Crystal record: Ti4Ge2Ni5Si (C2)

This crystal was modelled from Ti2GeSi3 (C2; itself made from TiSi2 by substitution) by replacing 83.3% of the Si by Ni in an ordered pattern.

Structure relaxed by PBEsol in a DFT program. Relaxed separately: the machine-learned potential MACE-MPA-0 and r2SCAN.

Computing times, on virtual CPUs of a shared Intel Xeon (Granite Rapids) server
Method | k-points | One run
PBEsol | 6×5×5 | 1.8 min on 2 CPUs
r2SCAN | 6×5×5 | 1.8 min on 2 CPUs
MACE-MPA-0 | n/a | under 1 s on 1 CPU
One run is the wall time to compute the 12-atom cell from scratch, at fixed geometry with those k-points, plus any analysis of its bands, orbitals and charges, which differs between methods.

A machine-learned potential finds that this structure, once disturbed, distorts and gains at least 15 meV per atom. The density of states is a broadened average over interpolated bands, and can be 20% or more from the value at the Fermi level itself. The properties listed below are for a state with no moment on Ni.

Monoclinic, C2 (No. 5), with a = 8.999 Å, b = 7.734 Å, c = 4.539 Å, β = 95.5°
Ni 4c (0.251, 0.370, 0.266), 2b (0, 0.360, 1/2), 2a (0, 0.185, 0), 2b (0, 0.721, 1/2)
Si 2a (0, 0.869, 0)
Ti 4c (0.257, 0.729, 0.202), 2a (0, 0.514, 0), 2b (0, 0.039, 1/2)
Ge 4c (0.283, 0.058, 0.322)

At 0 K, MACE-MPA-0 finds it unstable, with imaginary vibration at the zone centre (down to 75i cm⁻¹).

Property | PBEsol | MACE-MPA-0 | r2SCAN
Formation energy (eV/atom) | −0.448 | −0.411 | −0.385
Volume per atom (Å³) | 13.10 | 13.52 | 13.42
Density of states within 0.4 eV of E_F (states/eV per atom) | 0.82 | n/a | 0.73

It has no band gap in PBEsol, and the states at the Fermi level are mainly Ti d and Ni d.